Relaxed structures: Ge8SSe6Te

In Ge8SSe6Te, one Se atom in 12 (site 3 of 6) was replaced by P, Cl or As. All runs used one cell of 32 atoms, in which the atoms and the lattice relaxed.

Ge8SSe6Te (P1), relaxed in PBEsol:
32
Lattice="6.7262 1.962 0.0482 -0.0069 7.8718 -0.01 -2.3397 -3.9508 13.379" pbc="T T T"
Se 5.073 3.918 0.861
Se 5.069 7.854 0.856
Ge 2.974 1.978 1.601
Ge 2.97 5.914 1.596
Se 1.441 -0.013 2.516
Se 1.438 3.923 2.511
Ge 6.125 3.935 3.27
Ge 6.122 7.871 3.265
Te 4.399 1.95 4.256
Te 4.396 5.886 4.251
Ge 2.25 0.001 5.081
Ge 2.247 3.937 5.076
Se 0.679 1.946 5.961
Se 0.676 5.882 5.956
Ge 5.406 1.967 6.859
Ge 5.402 5.903 6.854
Se 3.774 -0.028 7.621
Se 3.771 3.908 7.616
Ge 1.684 1.976 8.424
Ge 1.681 5.912 8.419
S 0.249 -0.028 9.28
S 0.245 3.908 9.275
Ge 4.871 -0.005 10.049
Ge 4.867 3.931 10.044
Se 3.32 1.942 10.915
Se 3.317 5.878 10.91
Ge 1.171 -0.009 11.592
Ge 1.168 3.927 11.587
Se -0.367 -1.996 12.504
Se -0.37 1.94 12.499
Ge 4.3 -1.978 13.376
Ge 4.296 1.958 13.371

Ge8SSe6Te (P1), relaxed in HSE06:
32
Lattice="7.1399 1.9743 0.1412 0.0024 7.8873 -0.0005 -2.3076 -3.9452 13.3851" pbc="T T T"
Se 5.462 3.947 0.954
Se 5.463 7.89 0.954
Ge 3.109 1.971 1.642
Ge 3.11 5.914 1.642
Se 1.625 0.001 2.582
Se 1.626 3.945 2.582
Ge 6.461 3.945 3.338
Ge 6.463 7.888 3.338
Te 4.766 1.974 4.332
Te 4.767 5.918 4.332
Ge 2.41 0.001 5.095
Ge 2.411 3.944 5.094
Se 0.888 1.974 6.008
Se 0.889 5.918 6.008
Ge 5.751 1.973 6.922
Ge 5.753 5.916 6.922
Se 4.185 0.002 7.724
Se 4.186 3.946 7.724
Ge 1.857 1.972 8.448
Ge 1.858 5.916 8.448
S 0.485 0.001 9.33
S 0.486 3.945 9.33
Ge 5.231 -0.001 10.137
Ge 5.232 3.943 10.137
Se 3.733 1.973 11.03
Se 3.734 5.916 11.03
Ge 1.329 -0.001 11.631
Ge 1.33 3.942 11.631
Se -0.176 -1.973 12.556
Se -0.175 1.971 12.555
Ge 4.679 -1.971 13.453
Ge 4.68 1.972 13.453

P substituting for Se (site 3 of 6) in Ge8SSe6Te (P1), 1 in 12, relaxed in PBEsol:
32
Lattice="6.741 1.9421 0.0607 -0.0008 7.772 -0.0082 -2.3228 -3.8997 13.2591" pbc="T T T"
Ge 6.683 1.964 0.14
Se 5.081 3.881 0.869
Se 5.075 7.776 0.869
Ge 2.871 1.814 1.651
Ge 2.866 5.952 1.653
P 1.351 -0.004 2.462
Se 1.428 3.884 2.492
Ge -0.539 1.891 3.155
Ge -0.52 5.881 3.162
Te 4.421 1.936 4.225
Te 4.438 5.827 4.194
Ge 2.229 -0.019 4.83
Ge 2.308 3.895 5.04
Se 0.709 1.93 5.892
Se 0.704 5.83 5.896
Ge 5.461 1.931 6.815
Ge 5.466 5.827 6.772
Se 3.816 -0.011 7.564
Se 3.812 3.882 7.558
Ge 1.735 1.915 8.344
Ge 1.754 5.831 8.372
S 0.281 -0.012 9.207
S 0.27 3.875 9.193
Ge 4.895 -0.033 9.957
Ge 4.896 3.892 9.991
Se 3.336 1.927 10.829
Se 3.341 5.819 10.841
Ge 1.199 -0.009 11.54
Ge 1.198 3.871 11.496
Se -0.36 -1.962 12.416
Se -0.359 1.941 12.4
Ge 4.315 1.906 13.284

P substituting for Se (site 3 of 6) in Ge8SSe6Te (P1), 1 in 12, relaxed in HSE06:
32
Lattice="7.2553 1.9395 0.1581 0.0041 7.7443 -0.009 -2.3093 -3.8887 13.1912" pbc="T T T"
Ge 7.163 1.944 0.193
Se 5.579 7.757 0.948
Se 5.614 3.868 0.952
Ge 3.018 1.815 1.69
Ge 3.02 5.926 1.687
P 1.528 0.002 2.505
Se 1.601 3.874 2.541
Ge 6.624 3.829 3.298
Ge 6.616 7.779 3.294
Te 4.882 5.806 4.247
Te 4.859 1.934 4.267
Ge 2.402 -0.01 4.837
Ge 2.452 3.877 5.026
Se 0.925 1.926 5.897
Se 0.915 5.81 5.894
Ge 5.867 1.924 6.837
Ge 5.884 5.805 6.807
Se 4.294 -0.01 7.625
Se 4.285 3.866 7.613
Ge 1.955 1.921 8.324
Ge 1.961 5.812 8.33
S 0.573 -0.008 9.222
S 0.567 3.864 9.197
Ge 5.342 -0.027 10.006
Ge 5.331 3.87 10.01
Se 3.82 1.92 10.881
Se 3.84 5.8 10.888
Ge 1.396 -0.015 11.529
Ge 1.399 3.861 11.49
Se -0.159 -1.959 12.387
Se -0.141 1.935 12.369
Ge 4.807 1.916 13.294

Cl substituting for Se (site 3 of 6) in Ge8SSe6Te (P1), 1 in 12, relaxed in PBEsol:
32
Lattice="6.808 1.9936 0.0361 0.0445 7.8146 0.0348 -2.4342 -3.8613 13.3671" pbc="T T T"
Se 5.103 3.953 0.864
Se 5.154 7.846 0.856
Ge 3.148 5.761 1.544
Ge 3.117 2.101 1.56
Cl 1.529 0.03 2.439
Se 1.472 3.928 2.503
Ge 6.212 3.966 3.342
Ge 6.215 7.858 3.296
Te 4.421 1.998 4.238
Te 4.473 5.915 4.247
Ge 2.275 3.938 5.105
Ge 2.314 0.043 5.328
Se 0.664 1.99 5.977
Se 0.694 5.894 5.996
Ge 5.441 2.02 6.863
Ge 5.464 5.915 6.903
Se 3.739 0.054 7.575
Se 3.786 3.969 7.606
Ge 1.66 2.019 8.486
Ge 1.664 5.88 8.467
S 0.183 0.054 9.264
S 0.203 3.943 9.289
Ge 4.903 3.954 10.032
Ge 4.9 0.089 10.109
Se 3.311 2.024 10.91
Se 3.335 5.93 10.924
Ge 1.153 0.048 11.562
Ge 1.171 3.972 11.619
Se -0.449 -1.892 12.458
Se -0.427 2.007 12.495
Ge 4.348 5.892 13.31
Ge 4.333 2.078 13.371

Cl substituting for Se (site 3 of 6) in Ge8SSe6Te (P1), 1 in 12, relaxed in HSE06:
32
Lattice="7.1676 1.9903 0.1132 0.028 7.8672 0.0353 -2.404 -3.8816 13.4485" pbc="T T T"
Se 5.414 4 0.957
Se 5.522 7.886 0.951
Ge 3.309 5.687 1.53
Ge 3.137 2.039 1.61
Cl 1.709 0.132 2.442
Se 1.669 3.934 2.549
Ge 6.476 4.006 3.389
Ge 6.492 7.92 3.371
Te 4.731 2.026 4.284
Te 4.775 5.969 4.311
Ge 2.407 3.968 5.197
Ge 2.474 0.06 5.447
Se 0.876 2.019 6.103
Se 0.902 5.95 6.125
Ge 5.675 2.01 6.916
Ge 5.699 5.948 6.957
Se 4.045 0.05 7.631
Se 4.133 3.987 7.709
Ge 1.797 2.021 8.58
Ge 1.799 5.918 8.568
S 0.393 0.056 9.356
S 0.416 3.97 9.401
Ge 5.207 3.964 10.181
Ge 5.211 0.067 10.278
Se 3.705 2.023 11.079
Se 3.707 5.953 11.096
Ge 1.259 0.03 11.641
Ge 1.271 3.983 11.704
Se -0.297 -1.91 12.499
Se -0.255 2.003 12.587
Ge 4.636 2.057 13.544
Ge 4.656 5.903 13.479

As substituting for Se (site 3 of 6) in Ge8SSe6Te (P1), 1 in 12, relaxed in PBEsol:
32
Lattice="6.7632 1.9432 0.0585 -0.0024 7.7823 -0.017 -2.3302 -3.9195 13.3129" pbc="T T T"
Ge 6.688 1.958 0.095
Se 5.104 3.891 0.859
Se 5.101 7.778 0.854
Ge 2.925 1.881 1.621
Ge 2.917 5.892 1.619
As 1.369 -0.004 2.483
Se 1.441 3.883 2.495
Ge 6.193 3.852 3.227
Ge -0.554 5.868 3.164
Te 4.431 1.933 4.244
Te 4.431 5.828 4.223
Ge 2.254 -0.019 4.941
Ge 2.308 3.893 5.059
Se 0.707 1.928 5.932
Se 0.697 5.826 5.932
Ge 5.473 1.925 6.837
Ge 5.473 5.824 6.802
Se 3.829 -0.023 7.6
Se 3.815 3.873 7.585
Ge 1.73 1.918 8.377
Ge 1.745 5.824 8.392
S 0.278 -0.023 9.24
S 0.274 3.867 9.226
Ge 4.91 -0.039 9.995
Ge 4.903 3.879 10.015
Se 3.355 1.917 10.87
Se 3.351 5.814 10.866
Ge 1.2 3.866 11.531
Ge 1.196 -0.023 11.56
Se -0.353 1.924 12.439
Se -0.349 -1.974 12.453
Ge 4.338 1.9 13.32

As substituting for Se (site 3 of 6) in Ge8SSe6Te (P1), 1 in 12, relaxed in HSE06 (doubtful: it relaxed to a cell whose proportions differ from the given one's by over 8%):
32
Lattice="7.2943 1.9442 0.1647 0.0032 7.7654 -0.0102 -2.3092 -3.9012 13.2192" pbc="T T T"
Ge 7.184 1.949 0.178
Se 5.618 7.776 0.948
Se 5.644 3.883 0.95
Ge 3.072 1.876 1.667
Ge 3.069 5.88 1.664
As 1.533 -0.001 2.521
Se 1.634 3.88 2.542
Ge 6.63 3.849 3.305
Ge 6.628 7.795 3.302
Te 4.888 1.938 4.281
Te 4.894 5.822 4.27
Ge 2.429 -0.014 4.94
Ge 2.47 3.888 5.043
Se 0.941 1.936 5.93
Se 0.931 5.818 5.927
Ge 5.905 5.816 6.83
Ge 5.899 1.928 6.855
Se 4.315 3.869 7.633
Se 4.33 -0.01 7.651
Ge 1.959 1.933 8.347
Ge 1.965 5.824 8.355
S 0.579 -0.013 9.235
S 0.582 3.875 9.222
Ge 5.374 -0.028 10.034
Ge 5.361 3.877 10.03
Se 3.864 1.925 10.911
Se 3.87 5.812 10.908
Ge 1.405 -0.017 11.531
Ge 1.415 3.87 11.515
Se -0.131 -1.959 12.405
Se -0.12 1.929 12.39
Ge 4.847 1.924 13.322
